Tetragonal B4P3As from first principles

The starting structure is that of BP (F-43m), with 1/4 of the P replaced by As in one ordered arrangement.

PBEsol: plane-wave DFT (VASP), gave the structure
G0W0@HSE06: many-body GW (VASP), at the PBEsol geometry
PET-OMat-S: machine-learned potential, relaxed for itself

Computing times, on virtual CPUs of a shared AMD EPYC server
Method | k-points | One run
PBEsol (VASP) | 8×8×8 | not given
GLLB-SC (GPAW) | 8×8×8 | 3.7 min on 2 CPUs
HSE06 (VASP) | 5×5×5 | not given
DD-RSH-CAM (VASP) | 5×5×5 | not given
G0W0@HSE06 (VASP) | 4×4×4 | not given
QSGW (VASP) | 3×3×3 | not given
PET-OMat-S | n/a | under 1 s on 1 CPU
One run is the wall time to compute the 8-atom cell from scratch, at fixed geometry with those k-points, plus any analysis of its bands, orbitals and charges, which differs between methods. One run of DD-RSH-CAM (VASP) leaves out the run for its permittivity.

The G0W0@HSE06 gap is rough, as its basis and k-mesh aren't fully converged. The formation energy's elemental references include orthorhombic P. The hardness isn't simulated, but is estimated as 0.151 times the shear modulus, by Teter's empirical rule. In tests on known covalent crystals, that was typically within 20% of the measured hardness, and at times 50% off. It leaves out the hardening of real samples by alloying, dopants and other defects.

The crystal is tetragonal (I-42m). Its primitive cell in extended XYZ format, in Å:
8
Lattice="4.5818 0 3.2412 4.5818 0 -3.2412 -4.5818 3.2412 0" pbc="T T T"
B 3.406 0 -1.683
B 5.758 1.683 0
B 3.406 0 1.683
B 1.176 1.559 0
P 0 0 0
P 2.291 1.621 1.621
P 2.291 1.621 -1.621
As 4.582 0 0

Property | PBEsol | G0W0@HSE06 | PET-OMat-S
Band gap (eV) | 1.08 | 2.14 | n/a
Formation energy (eV/atom) | −0.329 | n/a | −0.311
Volume per atom (Å³) | 12.03 | n/a | 12.27
Bulk modulus (GPa) | 162 | n/a | 142
Vickers hardness estimate (GPa) | 23.2 | n/a | 21.1
Harmonic-mean hole mass (m_e) | 0.28 | n/a | n/a

In PBEsol the gap is indirect; the valence edge is mainly B p and P p. QSGW tends to overestimate gaps. The self-consistent QSGW in the program VASP gives a band gap of 2.10 eV.

At 0 K, PBEsol finds no imaginary vibration at the zone centre.